Relaxed structures: NbWTe4

In NbWTe4, every Te atom was replaced by S or Se. Each began in the structure of NbWTe4, and the atoms and the lattice relaxed within its symmetry.

NbWTe4 (P-6m2), relaxed in rVV10:
{"group": "P-6m2", "cell": {"a": 3.665, "c": 14.117}, "sites": [["Nb", "1b", 0, 0, 0.5], ["Te", "2g", 0, 0, 0.1278], ["Te", "2i", "2/3", "1/3", 0.3671], ["W", "1e", "2/3", "1/3", 0]]}

NbWS4 (P-6m2), relaxed in rVV10:
{"group": "P-6m2", "cell": {"a": 3.292, "c": 12.34}, "sites": [["Nb", "1b", 0, 0, 0.5], ["S", "2g", 0, 0, 0.1261], ["S", "2i", "2/3", "1/3", 0.3702], ["W", "1e", "2/3", "1/3", 0]]}
